Relaxed structures: YSi

In YSi, every Si atom was replaced by Ga or Sn. Each began in the structure of YSi, and the atoms and the lattice relaxed within its symmetry.

YGa (Cmcm), relaxed in LDA (GPAW):
{"group": "Cmcm", "cell": {"a": 4.228, "b": 10.696, "c": 3.977}, "sites": [["Ga", "4c", 0, 0.4237, 0.75], ["Y", "4c", 0, 0.1402, 0.75]]}

YGa (Cmcm), relaxed in r2SCAN+D3(BJ)-ATM (our DFT code):
{"group": "Cmcm", "cell": {"a": 4.323, "b": 10.8, "c": 4.05}, "sites": [["Ga", "4c", 0, 0.4251, 0.75], ["Y", "4c", 0, 0.1388, 0.75]]}

YGa (Cmcm), relaxed in OFR2 (VASP):
{"group": "Cmcm", "cell": {"a": 4.293, "b": 10.756, "c": 4.026}, "sites": [["Ga", "4c", 0, 0.4249, 0.75], ["Y", "4c", 0, 0.1391, 0.75]]}

YSn (Cmcm), relaxed in LDA (GPAW):
{"group": "Cmcm", "cell": {"a": 4.4, "b": 11.149, "c": 4.19}, "sites": [["Sn", "4c", 0, 0.4072, 0.75], ["Y", "4c", 0, 0.1349, 0.75]]}

YSn (Cmcm), relaxed in r2SCAN+D3(BJ)-ATM (our DFT code):
{"group": "Cmcm", "cell": {"a": 4.487, "b": 11.374, "c": 4.264}, "sites": [["Sn", "4c", 0, 0.4071, 0.75], ["Y", "4c", 0, 0.135, 0.75]]}

YSn (Cmcm), relaxed in OFR2 (VASP):
{"group": "Cmcm", "cell": {"a": 4.453, "b": 11.316, "c": 4.255}, "sites": [["Sn", "4c", 0, 0.4067, 0.75], ["Y", "4c", 0, 0.1347, 0.75]]}

YGa (Cmcm), held on the lattice of YSi, relaxed in r2SCAN (our DFT code):
{"group": "Cmcm", "cell": {"a": 4.287, "b": 10.563, "c": 3.838}, "sites": [["Ga", "4c", 0, 0.4232, 0.75], ["Y", "4c", 0, 0.1403, 0.75]]}

YGa (Cmcm), held on the lattice of YSi, relaxed in PBEsol (our DFT code):
{"group": "Cmcm", "cell": {"a": 4.236, "b": 10.458, "c": 3.804}, "sites": [["Ga", "4c", 0, 0.4227, 0.75], ["Y", "4c", 0, 0.1413, 0.75]]}

YGa (Cmcm), held on the lattice of YSi, relaxed in LDA (GPAW):
{"group": "Cmcm", "cell": {"a": 4.2, "b": 10.37, "c": 3.776}, "sites": [["Ga", "4c", 0, 0.4218, 0.75], ["Y", "4c", 0, 0.1413, 0.75]]}

YGa (Cmcm), held on the lattice of YSi, relaxed in r2SCAN+D3(BJ)-ATM (our DFT code):
{"group": "Cmcm", "cell": {"a": 4.27, "b": 10.52, "c": 3.825}, "sites": [["Ga", "4c", 0, 0.4232, 0.75], ["Y", "4c", 0, 0.1405, 0.75]]}

YGa (Cmcm), held on the lattice of YSi, relaxed in OFR2 (VASP):
{"group": "Cmcm", "cell": {"a": 4.251, "b": 10.495, "c": 3.821}, "sites": [["Ga", "4c", 0, 0.4232, 0.75], ["Y", "4c", 0, 0.1406, 0.75]]}

YGa (Cmcm), held on the lattice of YSi, relaxed in HSE06 (our DFT code):
{"group": "Cmcm", "cell": {"a": 4.277, "b": 10.553, "c": 3.817}, "sites": [["Ga", "4c", 0, 0.4229, 0.75], ["Y", "4c", 0, 0.1406, 0.75]]}
